Relaxed structures: Ge5C

One point defect at a time was put into Ge5C: C vacancy; Ge vacancy (site 2 of 5); Ge vacancy (site 4 of 5). The perfect cell has 24 atoms. Its lattice was held, and the atoms relaxed.

Ge5C (P-1), relaxed in PBE (GPAW):
{"group": "P-1", "cell": {"a": 3.792, "b": 6.629, "c": 10.144, "alpha": 108.82, "beta": 100.77, "gamma": 90.0}, "sites": [["C", "2i", 0.3112, 0.305, 0.6225], ["Ge", "2i", 0.0281, 0.3659, 0.0564], ["Ge", "2i", 0.159, 0.5218, 0.3179], ["Ge", "2i", 0.2036, 0.2005, 0.4071], ["Ge", "2i", 0.3445, 0.0439, 0.6893], ["Ge", "2i", 0.4771, 0.1467, 0.9542]]}

A neutral C vacancy in Ge5C (P-1), 24-atom cell, relaxed in PBE (GPAW):
23
Lattice="0 -7.5842 0 2.2235 3.7921 -6.2452 7.7688 -1.8961 6.2403" pbc="T T T"
Ge 2.275 -1.886 -5.043
Ge 2.288 1.883 -5.039
Ge 4.594 1.889 -4.047
Ge 4.53 -1.897 -3.913
Ge 1.287 0.019 -1.961
C 4.57 1.889 -1.98
Ge 1.393 -3.775 -1.916
Ge 5.682 -1.906 -1.41
Ge 3.743 0.135 -1.278
Ge 6.477 1.889 -1.289
Ge 3.797 -3.939 -1.238
Ge 6.274 -1.896 1.246
Ge 3.597 -7.512 1.276
Ge 6.385 -5.693 1.283
Ge 3.618 -3.874 1.299
Ge 8.778 -5.693 1.948
Ge 8.705 -1.896 1.889
C 5.49 -7.542 1.989
C 5.511 -3.847 2.002
Ge 5.416 -7.437 4.023
Ge 5.448 -3.933 4.034
Ge 7.772 -7.531 5.017
Ge 7.798 -3.809 5.033

A neutral Ge vacancy (site 2 of 5) in Ge5C (P-1), 24-atom cell, relaxed in PBE (GPAW):
23
Lattice="0 -7.5842 0 2.2235 3.7921 -6.2452 7.7688 -1.8961 6.2403" pbc="T T T"
Ge 2.269 -1.903 -5.004
Ge 2.247 1.918 -5.019
Ge 4.581 -2.148 -4.028
Ge 4.568 2.153 -4.037
C 4.475 -5.608 -2.009
C 4.489 -1.977 -2.003
Ge 1.225 -3.791 -1.941
Ge 1.265 0.002 -1.917
Ge 3.616 -3.791 -1.253
Ge 6.382 -1.921 -1.296
Ge 3.706 0.001 -1.322
Ge 6.368 1.908 -1.299
Ge 6.296 -5.736 1.258
Ge 3.566 -3.788 1.318
Ge 6.316 -1.852 1.262
Ge 8.687 -5.679 1.915
Ge 8.734 -1.89 1.938
C 5.479 -3.795 1.975
C 5.707 -0.011 2.007
Ge 5.457 -7.595 3.976
Ge 5.429 -3.795 4.014
Ge 7.707 -3.784 5.049
Ge 7.73 -7.591 5.069

A neutral Ge vacancy (site 4 of 5) in Ge5C (P-1), 24-atom cell, relaxed in PBE (GPAW):
23
Lattice="0 -7.5842 0 2.2235 3.7921 -6.2452 7.7688 -1.8961 6.2403" pbc="T T T"
Ge 2.189 -1.996 -5.063
Ge 2.21 1.997 -5.051
Ge 4.494 -1.853 -4.093
Ge 4.524 1.854 -4.072
C 4.44 -1.852 -2.065
C 4.486 1.843 -2.041
Ge 1.164 0.012 -1.905
Ge 3.452 -3.786 -1.478
Ge 6.31 -1.913 -1.307
Ge 3.6 -0.002 -1.33
Ge 6.354 -5.684 -1.235
Ge 3.645 -3.801 1.153
Ge 6.38 -1.892 1.271
Ge 3.638 0.009 1.251
Ge 6.48 -5.697 1.382
Ge 8.788 -1.895 1.928
C 5.515 -7.593 1.997
C 5.506 -3.785 1.982
Ge 8.824 -5.688 2.654
Ge 5.496 -7.598 4.031
Ge 5.483 -3.785 4.016
Ge 7.842 -7.305 4.927
Ge 7.839 -4.055 4.923
